Relaxed structures: Sc2InN3

In Sc2InN3, every Sc atom was replaced by Al or Ga. Each began in the structure of Sc2InN3, and the atoms and the lattice relaxed within its symmetry.

Ga2InN3 (P-3m1), held on the lattice of Sc2InN3, relaxed in PBEsol (VASP):
{"group": "P-3m1", "cell": {"a": 3.222, "c": 7.779}, "sites": [["Ga", "2d", "1/3", "2/3", 0.8406], ["In", "1b", 0, 0, 0.5], ["N", "1a", 0, 0, 0], ["N", "2d", "1/3", "2/3", 0.3139]]}
